Relaxed structures: Pb2FeTaO6

One point defect at a time was put into Pb2FeTaO6: O vacancy (next to 1 Fe and 1 Ta); O vacancy (next to 2 Ta); Pb vacancy. The perfect cell has 30 atoms. Its lattice was held, and the atoms relaxed.

Pb2FeTaO6 (Amm2), spin-polarized, not the ground state, relaxed in r2SCAN:
{"group": "Amm2", "cell": {"a": 8.04, "b": 5.685, "c": 5.743}, "sites": [["Fe", "2a", 0, 0, 0.4891], ["O", "4c", 0.2568, 0, 0.5337], ["O", "4d", 0, 0.2386, 0.7771], ["O", "4e", 0.5, 0.2473, 0.7691], ["Pb", "4c", 0.2196, 0, 0.9533], ["Ta", "2b", 0.5, 0, 0.4849]]}

Pb2FeTaO6 (Amm2), spin-polarized, not the ground state, relaxed in PBEsol:
{"group": "Amm2", "cell": {"a": 8.093, "b": 5.572, "c": 5.6}, "sites": [["Fe", "2a", 0, 0, 0.499], ["O", "4c", 0.2557, 0, 0.4791], ["O", "4d", 0, 0.2468, 0.2399], ["O", "4e", 0.5, 0.2441, 0.2329], ["Pb", "4c", 0.2181, 0, 0.0275], ["Ta", "2b", 0.5, 0, 0.5022]]}

A neutral O vacancy (next to 1 Fe and 1 Ta) in Pb2FeTaO6 (Amm2), 30-atom cell, spin-polarized, not the ground state, relaxed in r2SCAN:
29
Lattice="0 0 -5.7429 -8.0403 0 0 0 8.5272 2.8714" pbc="T T T"
Pb -6.479 0 -5.687
Pb -1.761 0 -5.724
O -0.107 1.344 -4.367
O -3.834 1.371 -4.372
O -2.089 5.529 -3.065
O -5.911 5.909 -3.099
Fe -0.169 0 -2.921
O -5.91 0 -2.847
Ta -4.107 0 -2.845
Ta -4.01 5.702 -2.771
Fe 0 5.687 -2.823
Pb -6.338 2.85 -2.62
Pb -1.78 2.913 -2.605
O -3.775 1.401 -1.579
O -7.931 4.183 -1.578
O -0.101 1.403 -1.501
O -4.133 4.276 -1.527
O -3.834 7.156 -1.501
O -0.107 7.183 -1.496
O -5.911 2.618 -0.228
O -2.089 2.999 -0.193
Fe 0 2.84 0.049
Ta -4.01 2.825 0.101
Pb -1.78 5.614 0.267
Pb -6.338 5.677 0.251
O -7.931 4.344 1.293
O -4.133 4.251 1.344
O -3.775 7.126 1.293
O -0.101 7.124 1.37

A neutral O vacancy (next to 1 Fe and 1 Ta) in Pb2FeTaO6 (Amm2), 30-atom cell, spin-polarized, not the ground state, relaxed in PBEsol:
29
Lattice="0 0 -5.5997 -8.0934 0 0 0 8.3585 2.7998" pbc="T T T"
Pb -1.827 0 -5.592
O -0.115 1.321 -4.165
O -3.825 1.355 -4.233
O -2.077 5.409 -2.917
O -5.966 5.82 -2.928
O -5.938 0 -2.769
Ta -4.129 0 -2.803
Fe -0.185 0 -2.835
Fe -8.093 5.635 -2.779
Ta -4.042 5.58 -2.783
Pb -6.436 2.831 -2.712
Pb -1.785 2.866 -2.647
O -0.11 1.328 -1.476
O -3.776 1.377 -1.485
O -7.959 4.151 -1.465
O -4.169 4.157 -1.481
O -3.825 7.003 -1.433
O -0.115 7.037 -1.365
O -5.966 2.538 -0.129
O -2.077 2.95 -0.117
Pb -6.497 0 -0.005
Fe -8.093 2.723 0.021
Ta -4.042 2.778 0.017
Pb -6.436 5.528 0.088
Pb -1.785 5.492 0.153
O -7.959 4.208 1.335
O -4.169 4.202 1.319
O -3.776 6.982 1.315
O -0.11 7.031 1.324

A neutral O vacancy (next to 2 Ta) in Pb2FeTaO6 (Amm2), 30-atom cell, spin-polarized, not the ground state, relaxed in r2SCAN:
29
Lattice="0 0 -5.7429 -8.0403 0 0 0 8.5272 2.8714" pbc="T T T"
O 0 1.315 -4.535
O -4.02 1.451 -4.299
Fe 0 5.643 -3.029
Fe 0 0.027 -2.874
Pb -6.327 2.725 -2.771
Pb -1.713 2.725 -2.771
Ta -4.02 5.616 -2.843
O -5.954 5.78 -2.794
O -2.087 5.78 -2.794
O -5.766 0.38 -2.507
O -2.275 0.38 -2.507
O 0 1.625 -1.713
O -4.02 4.248 -1.488
O 0 4.292 -1.495
O -4.02 7.081 -1.424
O 0 6.99 -1.138
O -5.77 2.574 -0.426
O -2.271 2.574 -0.426
Pb -6.404 5.56 -0.241
Pb -1.636 5.56 -0.241
Ta -4.02 8.316 -0.056
Fe 0 2.773 -0.01
Ta -4.02 2.912 0.207
O 0 4.394 1.217
O -4.02 4.339 1.394
O -4.02 7.146 1.464
O 0 7.355 1.735
Pb -6.317 8.447 2.813
Pb -1.723 8.447 2.813

A neutral O vacancy (next to 2 Ta) in Pb2FeTaO6 (Amm2), 30-atom cell, spin-polarized, not the ground state, relaxed in PBEsol:
29
Lattice="0 0 -5.5997 -8.0934 0 0 0 8.3585 2.7998" pbc="T T T"
O 0 1.454 -4.273
O -4.047 1.596 -3.947
Fe 0 0.09 -2.877
O -5.98 5.636 -2.886
O -2.113 5.636 -2.886
Pb -6.395 2.709 -2.75
Pb -1.698 2.709 -2.75
Fe 0 5.489 -2.802
Ta -4.047 5.566 -2.763
O -5.943 0.191 -2.61
O -2.15 0.191 -2.61
O -4.047 4.126 -1.494
O 0 1.441 -1.419
O 0 4.084 -1.42
O 0 6.888 -1.315
O -4.047 6.887 -1.248
O -5.716 2.319 -0.445
O -2.378 2.319 -0.445
Fe 0 2.75 -0.043
Pb -6.482 5.627 0.029
Pb -1.611 5.627 0.029
Ta -4.047 8.269 -0.049
Ta -4.047 2.901 0.146
O 0 4.188 1.226
O -4.047 4.421 1.23
O 0 6.987 1.39
O -4.047 7.332 1.662
Pb -6.399 8.26 2.673
Pb -1.694 8.26 2.673

A neutral Pb vacancy in Pb2FeTaO6 (Amm2), 30-atom cell, spin-polarized, not the ground state, relaxed in r2SCAN:
29
Lattice="0 0 -5.7429 -8.0403 0 0 0 8.5272 2.8714" pbc="T T T"
Pb -6.351 0 -5.38
O -4.062 1.416 -4.388
O -7.926 1.516 -4.354
O -5.956 5.616 -3.103
O -2.041 5.584 -3.127
O -6.081 0 -2.964
O -2 0 -2.881
Ta -3.891 0 -2.818
Ta -4.023 5.742 -2.823
Fe -0.089 5.807 -2.799
Pb -1.865 2.917 -2.653
Fe -0.019 0 -2.638
Pb -6.22 2.861 -2.648
O -0.038 4.339 -1.768
O -4.03 1.456 -1.58
O -3.979 4.249 -1.62
O -7.926 7.012 -1.483
O -4.062 7.111 -1.517
O -8.015 1.536 -1.427
O -2.041 2.943 -0.256
O -5.956 2.911 -0.232
Ta -4.023 2.785 0.049
Fe -0.089 2.72 0.073
Pb -1.865 5.611 0.219
Pb -6.22 5.666 0.223
O -0.038 4.188 1.104
O -3.979 4.278 1.252
O -4.03 7.071 1.291
O -8.015 6.991 1.445

A neutral Pb vacancy in Pb2FeTaO6 (Amm2), 30-atom cell, spin-polarized, not the ground state, relaxed in PBEsol:
29
Lattice="0 0 -5.5997 -8.0934 0 0 0 8.3585 2.7998" pbc="T T T"
Pb -6.449 0 -5.541
O -4.105 1.364 -4.251
O -8.048 1.436 -4.211
O -6.266 0 -2.851
O -2.068 5.491 -2.936
O -6.051 5.555 -2.939
Fe -8.056 0 -2.802
Ta -3.789 0 -2.813
O -1.938 0 -2.822
Ta -4.034 5.614 -2.79
Fe -0.031 5.663 -2.77
Pb -1.74 2.867 -2.665
Pb -6.263 2.793 -2.64
O -4.095 1.409 -1.521
O -4.073 4.154 -1.513
O -0.034 4.177 -1.532
O -4.105 6.994 -1.452
O -8.052 1.437 -1.434
O -8.048 6.923 -1.411
O -6.051 2.803 -0.139
O -2.068 2.868 -0.136
Ta -4.034 2.745 0.01
Fe -0.031 2.696 0.03
Pb -1.74 5.492 0.135
Pb -6.263 5.565 0.16
O -4.073 4.205 1.287
O -0.034 4.181 1.268
O -4.095 6.949 1.279
O -8.052 6.921 1.366
